Relaxed structures: NbB2

The amount of C in strained NbB2 was varied, by putting it in place of one B atom in cells of 24, 12 and 6 atoms. In each cell the atoms and the lattice normal to the strained plane relaxed.

NbB2 (P6/mmm), under +1.2% of biaxial strain in the (0001) plane, relaxed in AM05 (ABINIT):
{"group": "P6/mmm", "cell": {"a": 3.133, "c": 3.245}, "sites": [["B", "2d", "1/3", "2/3", 0.5], ["Nb", "1a", 0, 0, 0]]}

C substituting for B in NbB2 (P6/mmm), under +1.2% of biaxial strain in the (0001) plane, 6.25% C, relaxed in PBEsol (VASP):
{"group": "P-6m2", "cell": {"a": 6.267, "c": 6.53}, "sites": [["B", "1b", 0, 0, 0.5], ["B", "1e", "2/3", "1/3", 0], ["B", "1f", "2/3", "1/3", 0.5], ["B", "3j", 0.1623, 0.3246, 0], ["B", "3j", 0.5009, 0.0019, 0], ["B", "3k", 0.001, 0.5005, 0.5], ["B", "3k", 0.1671, 0.3343, 0.5], ["C", "1a", 0, 0, 0], ["Nb", "2h", "1/3", "2/3", 0.2452], ["Nb", "6n", 0.3353, 0.1676, 0.2515]]}

C substituting for B in NbB2 (P6/mmm), under +1.2% of biaxial strain in the (0001) plane, 12.5% C, relaxed in PBEsol (VASP):
12
Lattice="-3.1333 0 -3.2725 3.1333 0 -3.2725 3.1333 -5.427 0" pbc="T T T"
B 1.625 -4.501 -4.909
C 3.133 -3.643 -4.909
B 0 -1.799 -4.909
B 1.546 -0.903 -4.909
Nb -1.567 -2.704 -3.273
Nb 1.567 -2.704 -3.273
Nb 0 -0.008 -3.212
B 1.509 -4.501 -1.636
B 3.133 -3.606 -1.636
B 0 -1.854 -1.636
B 1.587 -0.903 -1.636
Nb 0 -0.008 -0.061

C substituting for B in NbB2 (P6/mmm), under +1.2% of biaxial strain in the (0001) plane, 25% C, relaxed in PBEsol (VASP):
6
Lattice="3.1333 0 0 -1.5666 2.7135 0 0 0 6.5247" pbc="T T T"
Nb 0 0 0.036
B 1.567 0.904 1.631
C 0 1.809 1.631
Nb 0 0 3.226
B 1.567 0.904 4.894
B 0 1.809 4.894

C substituting for B in NbB2 (P6/mmm), under +1.2% of biaxial strain in the (0001) plane, 25% C, relaxed in AM05 (ABINIT):
6
Lattice="3.1333 0 0 -1.5666 2.7135 0 0 0 6.5032" pbc="T T T"
Nb 0 0 0.031
B 1.567 0.904 1.626
C 0 1.809 1.626
Nb 0 0 3.22
B 1.567 0.904 4.877
B 0 1.809 4.877
